Crystal record: WCrFeAl (F-43m)

The starting structure is a calculated one from the Open Quantum Materials Database.

Method
PBEsol: plane-wave DFT (our DFT code), gave the structure
HSE06: hybrid DFT (our DFT code), at the PBEsol geometry
PET-OMat-S: machine-learned potential, relaxed for itself
r2SCAN: meta-GGA DFT (our DFT code), relaxed for itself

Computing times, on virtual CPUs of a shared AMD EPYC server
Method | k-points | One run
PBEsol (our DFT code) | 12×12×12 | 40 s on 1 CPU
r2SCAN (our DFT code) | 12×12×12 | 42 s on 1 CPU
OFR2 (VASP) | 12×12×12 | not given
HSE06 (our DFT code) | 11×11×11 | 2.6 min on 12 CPUs
HSEsol (our DFT code) | 11×11×11 | 50 s on 12 CPUs
PET-OMat-S | n/a | under 1 s on 1 CPU
PBEsol+DMFT (w2dynamics) | 10×10×10 | not given
One run is the wall time to compute the 4-atom cell from scratch, at fixed geometry with those k-points, plus any analysis of its bands, orbitals and charges, which differs between methods. DMFT's k-points and times are for primitive cells, which can have fewer atoms, and one run covers its bands and all the iterations of its loop.

The Fermi velocity is from interpolated bands, which at times puts it 10 to 20% too low. HSE06 tends to make a metal's bands too wide and its moments too large, so a GGA is often nearer to measurement. The density of states is a broadened average over interpolated bands, and can be 20% or more from the value at the Fermi level itself. The spins were started parallel, and another order may lie lower.

Properties
Property | PBEsol | HSE06 | PET-OMat-S | r2SCAN
Formation energy (eV/atom) | −0.102 | n/a | −0.098 | 0.051
Spin moment per atom (μB) | 0.24 | 0.25 | n/a | 0.25
Volume per atom (Å³) | 12.59 | n/a | 13.02 | 12.78
Bulk modulus (GPa) | 244 | n/a | 211 | n/a
Density of states at E_F (states/eV per atom) | 0.92 | 0.54 | n/a | 0.70
Shear modulus (GPa) | 122 | n/a | 108 | n/a
Debye temperature from elasticity (K) | 486 | n/a | 460 | n/a
Highest phonon at Γ (cm⁻¹) | 355 | n/a | 345 | 359
Mean Fermi velocity (10⁵ m/s) | 2.0 | n/a | n/a | 2.2

It has no band gap in PBEsol, and the states at the Fermi level are mainly Cr d and Fe d. It has none in HSE06 or HSEsol either. Dynamical mean-field theory (PBEsol+DMFT in w2dynamics; U = 4.5 eV and J = 0.7 eV on Cr d; U = 6.6 eV and J = 0.82 eV on Fe d) describes the paramagnet at 600 K. Such results depend on U and J. The paramagnet is a Fermi liquid. It has a mass enhancement of 1.5 and no large unscreened d moment.

Stability
At 0 K, PBEsol finds no imaginary vibration at the zone centre, though r2SCAN finds it unstable against strain.

Structure
The crystal is cubic (F-43m). Its primitive cell in fractional coordinates:
a, b, c = 4.145, 4.145, 4.145 Å; α, β, γ = 60°, 60°, 60°
Al 0.5 0.5 0.5
Cr 0.75 0.75 0.75
Fe 0.25 0.25 0.25
W 0 0 0